Relaxed structures: Nb4AlC3

In Nb4AlC3, every Nb atom was replaced by Mo or Ta. Each began in the structure of Nb4AlC3, and the atoms and the lattice relaxed within its symmetry.

Mo4AlC3 (P63/mmc), relaxed in PBEsol (VASP):
{"group": "P6_3/mmc", "cell": {"a": 3.079, "c": 23.156}, "sites": [["Al", "2c", "1/3", "2/3", 0.25], ["C", "2a", 0, 0, 0], ["C", "4f", "1/3", "2/3", 0.6098], ["Mo", "4e", 0, 0, 0.1539], ["Mo", "4f", "1/3", "2/3", 0.056]]}

Mo4AlC3 (P63/mmc), held on the lattice of Nb4AlC3, relaxed in r2SCAN (VASP):
{"group": "P6_3/mmc", "cell": {"a": 3.142, "c": 24.258}, "sites": [["Al", "2c", "1/3", "2/3", 0.25], ["C", "2a", 0, 0, 0], ["C", "4f", "1/3", "2/3", 0.6086], ["Mo", "4e", 0, 0, 0.15], ["Mo", "4f", "1/3", "2/3", 0.0558]]}

Mo4AlC3 (P63/mmc), held on the lattice of Nb4AlC3, relaxed in PBEsol (VASP):
{"group": "P6_3/mmc", "cell": {"a": 3.12, "c": 24.123}, "sites": [["Al", "2c", "1/3", "2/3", 0.25], ["C", "2a", 0, 0, 0], ["C", "4f", "1/3", "2/3", 0.6081], ["Mo", "4e", 0, 0, 0.1499], ["Mo", "4f", "1/3", "2/3", 0.0556]]}
